Relaxed structures: In2GaPAs2

In In2GaPAs2, every In atom was replaced by Al or Sb. Each began in the structure of In2GaPAs2, and the atoms and the lattice relaxed within its symmetry.

In2GaPAs2 (Imm2), relaxed in PBEsol (VASP):
{"group": "Imm2", "cell": {"a": 4.132, "b": 12.476, "c": 5.887}, "sites": [["As", "4d", 0, 0.3412, 0.0146], ["Ga", "2b", 0, 0.5, 0.2591], ["In", "4d", 0, 0.16, 0.2437], ["P", "2a", 0, 0, 0.9743]]}

Al2GaPAs2 (Imm2), relaxed in PBEsol (VASP):
{"group": "Imm2", "cell": {"a": 3.96, "b": 11.883, "c": 5.603}, "sites": [["Al", "4d", 0, 0.1621, 0.7555], ["As", "4d", 0, 0.3342, 0.9991], ["Ga", "2b", 0, 0.5, 0.739], ["P", "2a", 0, 0, 0.0017]]}

Sb2GaPAs2 (Imm2), relaxed in PBEsol (VASP):
{"group": "Imm2", "cell": {"a": 3.962, "b": 16.116, "c": 4.581}, "sites": [["As", "4d", 0, 0.3507, 0.0739], ["Ga", "2b", 0, 0.5, 0.2295], ["P", "2a", 0, 0, 0.0191], ["Sb", "4d", 0, 0.1543, 0.1768]]}

Sb2GaPAs2 (Imm2), relaxed in r2SCAN (VASP) (doubtful: it relaxed to a cell whose proportions differ from the given one's by over 8%):
{"group": "Imm2", "cell": {"a": 3.897, "b": 16.829, "c": 5.15}, "sites": [["As", "4d", 0, 0.3645, 0.0548], ["Ga", "2b", 0, 0.5, 0.2304], ["P", "2a", 0, 0, 0.0015], ["Sb", "4d", 0, 0.1393, 0.2043]]}

Sb2GaPAs2 (Imm2), held on the lattice of In2GaPAs2, relaxed in PBEsol (VASP):
{"group": "Imm2", "cell": {"a": 4.136, "b": 12.478, "c": 5.882}, "sites": [["As", "4d", 0, 0.3193, 0.9588], ["Ga", "2b", 0, 0.5, 0.7848], ["P", "2a", 0, 0, 0.0976], ["Sb", "4d", 0, 0.1229, 0.725]]}
